Relaxed structures: MnB4

In MnB4, the spins of the Mn atoms were started parallel, alternating in sign from one plane of Mn to the next, or absent. The atoms, the lattice and the sizes of the moments relaxed in each state.

MnB4 (Immm), spins ferromagnetic, unstable to distortion according to a learned potential, relaxed in LDA (GPAW):
{"group": "Immm", "cell": {"a": 2.905, "b": 4.555, "c": 5.302}, "sites": [["B", "8l", 0, 0.2032, 0.3406], ["Mn", "2a", 0, 0, 0]]}

MnB4 (Immm), spins alternating (001) planes, relaxed in LDA (GPAW):
{"group": "Immm", "cell": {"a": 2.907, "b": 4.554, "c": 5.303}, "sites": [["B", "8l", 0, 0.2031, 0.3406], ["Mn", "2a", 0, 0, 0]]}

MnB4 (Immm), spins alternating (110) planes, relaxed in LDA (GPAW):
{"group": "Immm", "cell": {"a": 2.895, "b": 4.567, "c": 5.3}, "sites": [["B", "8l", 0, 0.2027, 0.3405], ["Mn", "2a", 0, 0, 0]]}

MnB4 (Immm), no spin, relaxed in LDA (GPAW):
{"group": "Immm", "cell": {"a": 2.894, "b": 4.567, "c": 5.3}, "sites": [["B", "8l", 0, 0.2026, 0.3405], ["Mn", "2a", 0, 0, 0]]}
